Relaxed structures: Zn2SnGeN4

In Zn2SnGeN4, one Ge atom in 4 was replaced by Ga or Sb. All runs used one cell of 32 atoms, in which the atoms and the lattice relaxed.

Ga substituting for Ge in Zn2SnGeN4 (Pc), 1 in 4, relaxed in PBE:
32
Lattice="-5.4113 5.7198 0.0024 5.4054 5.7142 -0.0007 -5.4064 0.0018 -6.6306" pbc="T T T"
Zn -5.405 0.893 -5.796
N -6.214 4.727 -5.789
N -0.753 4.726 -5.782
Ge -8.103 4.763 -5.802
Ga -2.7 4.761 -5.806
N -8.741 6.54 -5.812
Zn -5.404 6.633 -5.795
N -3.378 6.589 -5.823
N -3.371 3.863 -4.187
Sn -2.715 7.618 -4.165
N -3.332 9.611 -4.236
Sn -2.71 1.914 -4.14
Zn -5.397 3.855 -4.132
Zn 0.011 3.862 -4.146
N -6.022 7.58 -4.036
N -0.614 7.57 -4.049
Zn -2.712 4.801 -2.493
N -6.059 4.907 -2.493
N -0.653 4.907 -2.501
Ge -5.414 6.68 -2.485
N -3.523 6.699 -2.48
Ge -0.005 6.679 -2.489
N 1.885 6.693 -2.467
Zn -2.717 10.518 -2.467
N -0.646 1.83 -0.926
N -0.648 7.555 -0.933
Sn 0.012 3.811 -0.842
N 2.084 3.82 -0.786
Zn -2.712 7.59 -0.833
Zn 2.697 7.577 -0.816
Sn 0.004 9.537 -0.823
N -3.298 3.867 -0.733

Sb substituting for Ge in Zn2SnGeN4 (Pc), 1 in 4, relaxed in PBE:
32
Lattice="-5.4529 5.7719 -0.0007 5.4533 5.7723 -0.0057 -5.45 0.0035 -6.6874" pbc="T T T"
Zn -5.412 0.951 -5.85
Ge -8.17 4.803 -5.852
Sb -2.725 4.804 -5.856
N -0.689 4.768 -5.853
N -8.797 6.593 -5.859
Zn -5.509 6.714 -5.854
N -3.417 6.714 -5.863
N -6.265 4.775 -5.847
N -3.35 9.712 -4.286
Sn -2.721 1.871 -4.153
Zn -5.502 3.882 -4.166
N -3.412 3.859 -4.18
Zn 0.039 3.874 -4.154
Sn -2.718 7.731 -4.154
N -6.066 7.649 -4.065
N -0.61 7.639 -4.084
Zn -2.721 4.884 -2.476
N -6.098 4.961 -2.513
N -0.655 4.964 -2.544
Ge -5.45 6.741 -2.509
Ge -0.001 6.741 -2.517
N -3.554 6.769 -2.507
N 1.896 6.756 -2.477
Zn -2.723 10.641 -2.536
N -0.643 7.633 -0.959
N -0.646 1.838 -0.938
Sn -0.063 3.846 -0.876
Zn 2.736 7.685 -0.86
Sn 0.053 9.608 -0.892
N 2.063 3.838 -0.838
Zn -2.72 7.613 -0.845
N -3.302 3.909 -0.738
